Crystal record: TaNb2Fe9 (P63mc)

The starting structure is that of NbCo3 (P63mc), with Co replaced by Fe, and the Nb on one of its sites replaced by Ta.

Method
VASP relaxed the atoms and the lattice in PBE, with PBE PAW potentials (Fe_pv, Nb_pv, Ta_pv), a 520 eV cutoff, Gaussian smearing of 0.1 eV and 7×7×2 k-points along the computed cell's own vectors. The spins are collinear and spin–orbit coupling is left out, so no moment has an orbital part. An atom's moment is the part within a sphere round it, so the atoms' moments needn't add up to the cell's. In a test, such moments on V to Ni lay typically 0.2 to 0.4 μB from measured ordered moments.

Computing times, on virtual CPUs of a shared server
Method | k-points | Work | Runs | Total CPU time
PBE (VASP) | 7×7×2 | 1 cell of 24 atoms, relaxed | 3 | 4 h
A total includes any relaxation, mostly from another method's geometry, and further runs for band edges, spin states, other properties or references, whose cells and meshes can differ.

The PBE formation energy is against the pure elements, each relaxed by the same method, and has no fitted corrections. In a test on known compounds, such values lay typically 0.05 eV per atom from measured enthalpies, and over 0.18 in one case of ten. It doesn't show whether the crystal is stable against other compounds.

Structure
The crystal is hexagonal, P63mc (No. 186), with a = 4.773 Å, c = 15.583 Å. These and the sites are of the conventional cell, and the computed one has 24 atoms.

Element | Site | Position | Spin moment in PBE (μB)
Fe | 6c | 0.5001, 0.0003, 0.4992 | 1.66
Fe | 6c | 0.1648, 0.3297, 0.2501 | 1.60
Fe | 2b | 2/3, 1/3, 0.3466 | 2.64
Fe | 2b | 1/3, 2/3, 0.3745 | 1.72
Fe | 2b | 1/3, 2/3, 0.1241 | 1.61
Nb | 2b | 2/3, 1/3, 0.1666 | −0.52
Nb | 2a | 0, 0, 0.0901 | −0.49
Ta | 2a | 0, 0, 0.4002 | −0.37

Results
Net spin moment of the 24-atom cell: PBE gives 27.90 μB
Formation energy: PBE gives −0.115 eV/atom
Volume: PBE gives 12.81 Å³ per atom

In PBE the state given has antiparallel spins that don't cancel, and no gap or one of under 0.1 eV. Its spins started with sizes of 3 μB on Fe. The crystal was relaxed from a start with parallel spins. No other order was tried, so the true one is left open. The relaxation kept the symmetry of the atoms and their starting spins. Any distortions of under 0.02 Å were then averaged out.